Relaxed structures: Li5AgCu

In Li5AgCu, a fraction x of the Ag atoms was replaced by Zn. Every composition used one cell of 14 atoms with 2 of these sites, and the atoms and the lattice relaxed.

Li5AgCu (Imm2), relaxed in r2SCAN (our DFT code):
{"group": "Imm2", "cell": {"a": 2.797, "b": 3.972, "c": 19.865}, "sites": [["Ag", "2a", 0, 0, 0.7117], ["Cu", "2a", 0, 0, 0.0013], ["Li", "2a", 0, 0, 0.1397], ["Li", "2a", 0, 0, 0.2778], ["Li", "2a", 0, 0, 0.4408], ["Li", "2a", 0, 0, 0.567], ["Li", "2a", 0, 0, 0.8616]]}

Li5AgCu (Imm2), relaxed in r2SCAN+D3(BJ) (our DFT code):
{"group": "Imm2", "cell": {"a": 2.758, "b": 3.922, "c": 19.451}, "sites": [["Ag", "2a", 0, 0, 0.7121], ["Cu", "2a", 0, 0, 0.001], ["Li", "2a", 0, 0, 0.1393], ["Li", "2a", 0, 0, 0.279], ["Li", "2a", 0, 0, 0.4399], ["Li", "2a", 0, 0, 0.567], ["Li", "2a", 0, 0, 0.8616]]}

Li5AgCu (started in Imm2), relaxed in HSE06 (our DFT code):
{"group": "C2", "cell": {"a": 4.895, "b": 20.037, "c": 2.865, "beta": 125.8}, "sites": [["Ag", "2a", 0, 0.288, 0], ["Cu", "2a", 0, 0.9987, 0], ["Li", "2a", 0, 0.1396, 0], ["Li", "2a", 0, 0.4326, 0], ["Li", "2a", 0, 0.5605, 0], ["Li", "2a", 0, 0.7214, 0], ["Li", "2a", 0, 0.8593, 0]]}

Li5AgCu (started in Imm2), relaxed in HSE12 (our DFT code):
{"group": "C2", "cell": {"a": 4.907, "b": 20.069, "c": 2.873, "beta": 125.8}, "sites": [["Ag", "2a", 0, 0.288, 0], ["Cu", "2a", 0, 0.9987, 0], ["Li", "2a", 0, 0.1397, 0], ["Li", "2a", 0, 0.4325, 0], ["Li", "2a", 0, 0.5605, 0], ["Li", "2a", 0, 0.7214, 0], ["Li", "2a", 0, 0.8592, 0]]}

Li5AgCu (Imm2), relaxed in vdW-DF-C09 (SIESTA):
{"group": "Imm2", "cell": {"a": 2.802, "b": 3.904, "c": 19.636}, "sites": [["Ag", "2a", 0, 0, 0.7118], ["Cu", "2a", 0, 0, 0.0017], ["Li", "2a", 0, 0, 0.14], ["Li", "2a", 0, 0, 0.2792], ["Li", "2a", 0, 0, 0.4394], ["Li", "2a", 0, 0, 0.5672], ["Li", "2a", 0, 0, 0.8608]]}

Li10ZnAgCu2 (C2), relaxed in PBEsol (our DFT code):
{"group": "C2", "cell": {"a": 4.873, "b": 19.41, "c": 4.871, "beta": 113.67}, "sites": [["Ag", "2b", 0, 0.2122, 0.5], ["Cu", "2a", 0, 0.001, 0], ["Cu", "2b", 0, 0.5009, 0.5], ["Li", "2a", 0, 0.1403, 0], ["Li", "2a", 0, 0.278, 0], ["Li", "2a", 0, 0.4397, 0], ["Li", "2a", 0, 0.5687, 0], ["Li", "2a", 0, 0.8604, 0], ["Li", "2b", 0, 0.0685, 0.5], ["Li", "2b", 0, 0.3599, 0.5], ["Li", "2b", 0, 0.6402, 0.5], ["Li", "2b", 0, 0.7779, 0.5], ["Li", "2b", 0, 0.9394, 0.5], ["Zn", "2a", 0, 0.7129, 0]]}

Li10ZnAgCu2 (C2), relaxed in r2SCAN+D3(BJ) (our DFT code):
{"group": "C2", "cell": {"a": 4.849, "b": 19.216, "c": 4.848, "beta": 113.87}, "sites": [["Ag", "2b", 0, 0.2123, 0.5], ["Cu", "2a", 0, 0.0009, 0], ["Cu", "2b", 0, 0.5009, 0.5], ["Li", "2a", 0, 0.1399, 0], ["Li", "2a", 0, 0.2785, 0], ["Li", "2a", 0, 0.4395, 0], ["Li", "2a", 0, 0.569, 0], ["Li", "2a", 0, 0.8603, 0], ["Li", "2b", 0, 0.0684, 0.5], ["Li", "2b", 0, 0.3601, 0.5], ["Li", "2b", 0, 0.6398, 0.5], ["Li", "2b", 0, 0.7783, 0.5], ["Li", "2b", 0, 0.9389, 0.5], ["Zn", "2a", 0, 0.7131, 0]]}

Li10ZnAgCu2 (C2), relaxed in HSE06 (our DFT code):
{"group": "C2", "cell": {"a": 4.956, "b": 19.809, "c": 4.955, "beta": 112.88}, "sites": [["Ag", "2b", 0, 0.2123, 0.5], ["Cu", "2a", 0, 0.0011, 0], ["Cu", "2b", 0, 0.5009, 0.5], ["Li", "2a", 0, 0.1408, 0], ["Li", "2a", 0, 0.2785, 0], ["Li", "2a", 0, 0.439, 0], ["Li", "2a", 0, 0.5686, 0], ["Li", "2a", 0, 0.86, 0], ["Li", "2b", 0, 0.0687, 0.5], ["Li", "2b", 0, 0.3592, 0.5], ["Li", "2b", 0, 0.6407, 0.5], ["Li", "2b", 0, 0.7785, 0.5], ["Li", "2b", 0, 0.939, 0.5], ["Zn", "2a", 0, 0.7129, 0]]}

Li10ZnAgCu2 (C2), relaxed in HSE12 (our DFT code):
{"group": "C2", "cell": {"a": 4.962, "b": 19.89, "c": 4.962, "beta": 112.89}, "sites": [["Ag", "2b", 0, 0.2122, 0.5], ["Cu", "2a", 0, 0.0012, 0], ["Cu", "2b", 0, 0.501, 0.5], ["Li", "2a", 0, 0.1408, 0], ["Li", "2a", 0, 0.2784, 0], ["Li", "2a", 0, 0.4391, 0], ["Li", "2a", 0, 0.5688, 0], ["Li", "2a", 0, 0.8597, 0], ["Li", "2b", 0, 0.069, 0.5], ["Li", "2b", 0, 0.3589, 0.5], ["Li", "2b", 0, 0.6407, 0.5], ["Li", "2b", 0, 0.7784, 0.5], ["Li", "2b", 0, 0.9391, 0.5], ["Zn", "2a", 0, 0.7128, 0]]}

Li10ZnAgCu2 (C2), relaxed in vdW-DF-C09 (SIESTA):
{"group": "C2", "cell": {"a": 4.869, "b": 19.324, "c": 4.869, "beta": 112.86}, "sites": [["Ag", "2b", 0, 0.2119, 0.5], ["Cu", "2a", 0, 0.0008, 0], ["Cu", "2b", 0, 0.5009, 0.5], ["Li", "2a", 0, 0.1403, 0], ["Li", "2a", 0, 0.2791, 0], ["Li", "2a", 0, 0.4389, 0], ["Li", "2a", 0, 0.5689, 0], ["Li", "2a", 0, 0.8602, 0], ["Li", "2b", 0, 0.0681, 0.5], ["Li", "2b", 0, 0.3602, 0.5], ["Li", "2b", 0, 0.6403, 0.5], ["Li", "2b", 0, 0.779, 0.5], ["Li", "2b", 0, 0.9384, 0.5], ["Zn", "2a", 0, 0.7129, 0]]}

Li5ZnCu (C2), relaxed in r2SCAN (our DFT code) (doubtful: the k-mesh, or the interpolation on it, may be too coarse):
{"group": "C2", "cell": {"a": 4.927, "b": 19.521, "c": 2.613, "beta": 122.02}, "sites": [["Cu", "2a", 0, 0.9989, 0], ["Li", "2a", 0, 0.1401, 0], ["Li", "2a", 0, 0.4313, 0], ["Li", "2a", 0, 0.5608, 0], ["Li", "2a", 0, 0.7225, 0], ["Li", "2a", 0, 0.8591, 0], ["Zn", "2a", 0, 0.2872, 0]]}

Li5ZnCu (C2), relaxed in PBEsol (our DFT code) (doubtful: the k-mesh, or the interpolation on it, may be too coarse):
{"group": "C2", "cell": {"a": 4.874, "b": 19.381, "c": 2.603, "beta": 122.28}, "sites": [["Cu", "2a", 0, 0.9989, 0], ["Li", "2a", 0, 0.14, 0], ["Li", "2a", 0, 0.4316, 0], ["Li", "2a", 0, 0.5612, 0], ["Li", "2a", 0, 0.722, 0], ["Li", "2a", 0, 0.8591, 0], ["Zn", "2a", 0, 0.2872, 0]]}

Li5ZnCu (C2), relaxed in r2SCAN+D3(BJ) (our DFT code) (doubtful: the k-mesh, or the interpolation on it, may be too coarse):
{"group": "C2", "cell": {"a": 4.854, "b": 19.172, "c": 2.577, "beta": 122.06}, "sites": [["Cu", "2a", 0, 0.9991, 0], ["Li", "2a", 0, 0.1402, 0], ["Li", "2a", 0, 0.4312, 0], ["Li", "2a", 0, 0.5615, 0], ["Li", "2a", 0, 0.7217, 0], ["Li", "2a", 0, 0.8592, 0], ["Zn", "2a", 0, 0.287, 0]]}

Li5ZnCu (C2), relaxed in HSE06 (our DFT code) (doubtful: the k-mesh, or the interpolation on it, may be too coarse):
{"group": "C2", "cell": {"a": 4.973, "b": 19.73, "c": 2.669, "beta": 122.44}, "sites": [["Cu", "2a", 0, 0.999, 0], ["Li", "2a", 0, 0.1409, 0], ["Li", "2a", 0, 0.4311, 0], ["Li", "2a", 0, 0.5618, 0], ["Li", "2a", 0, 0.7215, 0], ["Li", "2a", 0, 0.8586, 0], ["Zn", "2a", 0, 0.2872, 0]]}

Li5ZnCu (C2), relaxed in HSE12 (our DFT code) (doubtful: the k-mesh, or the interpolation on it, may be too coarse):
{"group": "C2", "cell": {"a": 4.987, "b": 19.768, "c": 2.67, "beta": 122.35}, "sites": [["Cu", "2a", 0, 0.9989, 0], ["Li", "2a", 0, 0.1412, 0], ["Li", "2a", 0, 0.4308, 0], ["Li", "2a", 0, 0.5619, 0], ["Li", "2a", 0, 0.7215, 0], ["Li", "2a", 0, 0.8584, 0], ["Zn", "2a", 0, 0.2873, 0]]}

Li5ZnCu (C2), relaxed in vdW-DF-C09 (SIESTA) (doubtful: the k-mesh, or the interpolation on it, may be too coarse):
{"group": "C2", "cell": {"a": 4.86, "b": 19.294, "c": 2.628, "beta": 122.73}, "sites": [["Cu", "2a", 0, 0.999, 0], ["Li", "2a", 0, 0.1401, 0], ["Li", "2a", 0, 0.4314, 0], ["Li", "2a", 0, 0.5619, 0], ["Li", "2a", 0, 0.7213, 0], ["Li", "2a", 0, 0.8589, 0], ["Zn", "2a", 0, 0.2874, 0]]}
